Relaxed structures: Sc4In3N7

A uniaxial stress strained Sc4In3N7 along [0001]. Positive strain is tensile. Indices refer to the conventional cell of the ordered crystal (R3m). On the cubic axes of the simpler crystal in which Sc and In aren't told apart, [0001] is of the type <111>. The atoms and the rest of the lattice relaxed, so that the only stress is the imposed one.

Sc4In3N7 (R3m), -1.5% uniaxial strain along [0001], relaxed in r2SCAN (our DFT code):
{"group": "R3m", "cell": {"a": 3.25, "c": 54.18}, "sites": [["In", "3a", 0, 0, 0.428], ["In", "3a", 0, 0, 0.5725], ["In", "3a", 0, 0, 0.8564], ["N", "3a", 0, 0, 0.0699], ["N", "3a", 0, 0, 0.2145], ["N", "3a", 0, 0, 0.357], ["N", "3a", 0, 0, 0.4983], ["N", "3a", 0, 0, 0.6435], ["N", "3a", 0, 0, 0.7862], ["N", "3a", 0, 0, 0.9306], ["Sc", "3a", 0, 0, 0.0003], ["Sc", "3a", 0, 0, 0.1423], ["Sc", "3a", 0, 0, 0.2866], ["Sc", "3a", 0, 0, 0.7139]]}

Sc4In3N7 (R3m), -1.5% uniaxial strain along [0001], relaxed in PBEsol (our DFT code):
{"group": "R3m", "cell": {"a": 3.237, "c": 53.867}, "sites": [["In", "3a", 0, 0, 0.1437], ["In", "3a", 0, 0, 0.4273], ["In", "3a", 0, 0, 0.5721], ["N", "3a", 0, 0, 0.069], ["N", "3a", 0, 0, 0.2137], ["N", "3a", 0, 0, 0.3564], ["N", "3a", 0, 0, 0.502], ["N", "3a", 0, 0, 0.643], ["N", "3a", 0, 0, 0.7855], ["N", "3a", 0, 0, 0.9304], ["Sc", "3a", 0, 0, 0.2862], ["Sc", "3a", 0, 0, 0.7132], ["Sc", "3a", 0, 0, 0.8579], ["Sc", "3a", 0, 0, 0.9997]]}

Sc4In3N7 (R3m), -1.5% uniaxial strain along [0001], relaxed in BEEF-vdW (VASP):
{"group": "R3m", "cell": {"a": 3.279, "c": 54.698}, "sites": [["In", "3a", 0, 0, 0.1437], ["In", "3a", 0, 0, 0.4272], ["In", "3a", 0, 0, 0.5721], ["N", "3a", 0, 0, 0.0688], ["N", "3a", 0, 0, 0.2137], ["N", "3a", 0, 0, 0.3564], ["N", "3a", 0, 0, 0.5021], ["N", "3a", 0, 0, 0.643], ["N", "3a", 0, 0, 0.7854], ["N", "3a", 0, 0, 0.9306], ["Sc", "3a", 0, 0, 0.2863], ["Sc", "3a", 0, 0, 0.7131], ["Sc", "3a", 0, 0, 0.8579], ["Sc", "3a", 0, 0, 0.9997]]}

Sc4In3N7 (R3m), -3% uniaxial strain along [0001], relaxed in r2SCAN (our DFT code):
{"group": "R3m", "cell": {"a": 3.26, "c": 53.354}, "sites": [["In", "3a", 0, 0, 0.428], ["In", "3a", 0, 0, 0.5725], ["In", "3a", 0, 0, 0.8564], ["N", "3a", 0, 0, 0.0699], ["N", "3a", 0, 0, 0.2145], ["N", "3a", 0, 0, 0.357], ["N", "3a", 0, 0, 0.4983], ["N", "3a", 0, 0, 0.6435], ["N", "3a", 0, 0, 0.7862], ["N", "3a", 0, 0, 0.9306], ["Sc", "3a", 0, 0, 0.0003], ["Sc", "3a", 0, 0, 0.1423], ["Sc", "3a", 0, 0, 0.2866], ["Sc", "3a", 0, 0, 0.714]]}

Sc4In3N7 (R3m), -3% uniaxial strain along [0001], relaxed in PBEsol (our DFT code):
{"group": "R3m", "cell": {"a": 3.248, "c": 53.047}, "sites": [["In", "3a", 0, 0, 0.1437], ["In", "3a", 0, 0, 0.4273], ["In", "3a", 0, 0, 0.5721], ["N", "3a", 0, 0, 0.069], ["N", "3a", 0, 0, 0.2137], ["N", "3a", 0, 0, 0.3564], ["N", "3a", 0, 0, 0.502], ["N", "3a", 0, 0, 0.643], ["N", "3a", 0, 0, 0.7855], ["N", "3a", 0, 0, 0.9304], ["Sc", "3a", 0, 0, 0.2861], ["Sc", "3a", 0, 0, 0.7133], ["Sc", "3a", 0, 0, 0.8579], ["Sc", "3a", 0, 0, 0.9997]]}

Sc4In3N7 (R3m), -3% uniaxial strain along [0001], relaxed in BEEF-vdW (VASP):
{"group": "R3m", "cell": {"a": 3.29, "c": 53.865}, "sites": [["In", "3a", 0, 0, 0.4279], ["In", "3a", 0, 0, 0.5728], ["In", "3a", 0, 0, 0.8563], ["N", "3a", 0, 0, 0.0695], ["N", "3a", 0, 0, 0.2145], ["N", "3a", 0, 0, 0.357], ["N", "3a", 0, 0, 0.4979], ["N", "3a", 0, 0, 0.6436], ["N", "3a", 0, 0, 0.7863], ["N", "3a", 0, 0, 0.9311], ["Sc", "3a", 0, 0, 0.0003], ["Sc", "3a", 0, 0, 0.1421], ["Sc", "3a", 0, 0, 0.2869], ["Sc", "3a", 0, 0, 0.7138]]}

Sc4In3N7 (R3m), -4.5% uniaxial strain along [0001], relaxed in r2SCAN (our DFT code):
{"group": "R3m", "cell": {"a": 3.272, "c": 52.529}, "sites": [["In", "3a", 0, 0, 0.1436], ["In", "3a", 0, 0, 0.4275], ["In", "3a", 0, 0, 0.5719], ["N", "3a", 0, 0, 0.0694], ["N", "3a", 0, 0, 0.2137], ["N", "3a", 0, 0, 0.3565], ["N", "3a", 0, 0, 0.5018], ["N", "3a", 0, 0, 0.6429], ["N", "3a", 0, 0, 0.7855], ["N", "3a", 0, 0, 0.9301], ["Sc", "3a", 0, 0, 0.286], ["Sc", "3a", 0, 0, 0.7135], ["Sc", "3a", 0, 0, 0.8578], ["Sc", "3a", 0, 0, 0.9997]]}

Sc4In3N7 (R3m), -4.5% uniaxial strain along [0001], relaxed in PBEsol (our DFT code):
{"group": "R3m", "cell": {"a": 3.26, "c": 52.226}, "sites": [["In", "3a", 0, 0, 0.1437], ["In", "3a", 0, 0, 0.4273], ["In", "3a", 0, 0, 0.572], ["N", "3a", 0, 0, 0.069], ["N", "3a", 0, 0, 0.2137], ["N", "3a", 0, 0, 0.3564], ["N", "3a", 0, 0, 0.5021], ["N", "3a", 0, 0, 0.643], ["N", "3a", 0, 0, 0.7855], ["N", "3a", 0, 0, 0.9304], ["Sc", "3a", 0, 0, 0.2861], ["Sc", "3a", 0, 0, 0.7133], ["Sc", "3a", 0, 0, 0.8579], ["Sc", "3a", 0, 0, 0.9997]]}

Sc4In3N7 (R3m), -4.5% uniaxial strain along [0001], relaxed in BEEF-vdW (VASP):
{"group": "R3m", "cell": {"a": 3.301, "c": 53.032}, "sites": [["In", "3a", 0, 0, 0.4279], ["In", "3a", 0, 0, 0.5728], ["In", "3a", 0, 0, 0.8563], ["N", "3a", 0, 0, 0.0695], ["N", "3a", 0, 0, 0.2145], ["N", "3a", 0, 0, 0.357], ["N", "3a", 0, 0, 0.4979], ["N", "3a", 0, 0, 0.6436], ["N", "3a", 0, 0, 0.7863], ["N", "3a", 0, 0, 0.9311], ["Sc", "3a", 0, 0, 0.0003], ["Sc", "3a", 0, 0, 0.1421], ["Sc", "3a", 0, 0, 0.2868], ["Sc", "3a", 0, 0, 0.7138]]}

Sc4In3N7 (R3m), -4.5% uniaxial strain along [0001], other dimensions held, relaxed in r2SCAN (our DFT code):
{"group": "R3m", "cell": {"a": 3.24, "c": 52.529}, "sites": [["In", "3a", 0, 0, 0.1436], ["In", "3a", 0, 0, 0.4275], ["In", "3a", 0, 0, 0.572], ["N", "3a", 0, 0, 0.0693], ["N", "3a", 0, 0, 0.2138], ["N", "3a", 0, 0, 0.3565], ["N", "3a", 0, 0, 0.5018], ["N", "3a", 0, 0, 0.643], ["N", "3a", 0, 0, 0.7855], ["N", "3a", 0, 0, 0.9302], ["Sc", "3a", 0, 0, 0.286], ["Sc", "3a", 0, 0, 0.7134], ["Sc", "3a", 0, 0, 0.8578], ["Sc", "3a", 0, 0, 0.9997]]}

Sc4In3N7 (R3m), -4.5% uniaxial strain along [0001], other dimensions held, relaxed in PBEsol (our DFT code):
{"group": "R3m", "cell": {"a": 3.227, "c": 52.226}, "sites": [["In", "3a", 0, 0, 0.4279], ["In", "3a", 0, 0, 0.5727], ["In", "3a", 0, 0, 0.8563], ["N", "3a", 0, 0, 0.0696], ["N", "3a", 0, 0, 0.2145], ["N", "3a", 0, 0, 0.357], ["N", "3a", 0, 0, 0.498], ["N", "3a", 0, 0, 0.6436], ["N", "3a", 0, 0, 0.7863], ["N", "3a", 0, 0, 0.931], ["Sc", "3a", 0, 0, 0.0003], ["Sc", "3a", 0, 0, 0.1421], ["Sc", "3a", 0, 0, 0.2867], ["Sc", "3a", 0, 0, 0.7139]]}

Sc4In3N7 (R3m), -4.5% uniaxial strain along [0001], other dimensions held, relaxed in BEEF-vdW (VASP):
{"group": "R3m", "cell": {"a": 3.27, "c": 53.032}, "sites": [["In", "3a", 0, 0, 0.4279], ["In", "3a", 0, 0, 0.5728], ["In", "3a", 0, 0, 0.8563], ["N", "3a", 0, 0, 0.0695], ["N", "3a", 0, 0, 0.2145], ["N", "3a", 0, 0, 0.357], ["N", "3a", 0, 0, 0.4979], ["N", "3a", 0, 0, 0.6436], ["N", "3a", 0, 0, 0.7863], ["N", "3a", 0, 0, 0.9311], ["Sc", "3a", 0, 0, 0.0003], ["Sc", "3a", 0, 0, 0.1421], ["Sc", "3a", 0, 0, 0.2868], ["Sc", "3a", 0, 0, 0.7138]]}
